Hexagonal Mg2Lu from first principles

This crystal was modelled from Mg2Y (P63/mmc) by replacing Y by Lu.

Method
Structure relaxed by PBEsol in the program VASP. Relaxed separately: the machine-learned potential MACE-MPA-0.

Computing times, on virtual CPUs of a shared Intel Xeon server
Method | k-points | One run
PBEsol (VASP) | 14×14×3 | 68 s on 2 CPUs
TPSS (VASP) | 14×14×3 | 16 min on 1 CPU
MACE-MPA-0 | n/a | under 1 s on 1 CPU
One run is the wall time to compute the 6-atom cell from scratch, at fixed geometry with those k-points, plus any analysis of its bands, orbitals and charges, which differs between methods.

The density of states is a broadened average over interpolated bands, and can be 20% or more from the value at the Fermi level itself.

Structure
The crystal is hexagonal (P63/mmc). Its primitive cell in extended XYZ format, in Å:
6
Lattice="3.2639 0 0 -1.6319 2.8266 0 0 0 16.0398" pbc="T T T"
Mg 1.632 0.942 6.729
Mg 1.632 0.942 1.291
Mg 0 1.884 14.749
Mg 0 1.884 9.311
Lu 0 1.884 4.01
Lu 1.632 0.942 12.03

Properties
Property | PBEsol | MACE-MPA-0
Formation energy (eV/atom) | 0.041 | 0.029
Volume per atom (Å³) | 24.66 | 25.36
Bulk modulus (GPa) | n/a | 44
Density of states at E_F (states/eV per atom) | 0.92 | n/a
Shear modulus (GPa) | n/a | 12
Highest phonon at Γ (cm⁻¹) | n/a | 214

It has no band gap in PBEsol, and the states at the Fermi level are mainly Lu d.

Stability
At 0 K, local-orbital WC in the program SIESTA finds no imaginary vibration at the zone centre. In PBEsol it is unstable against its elements.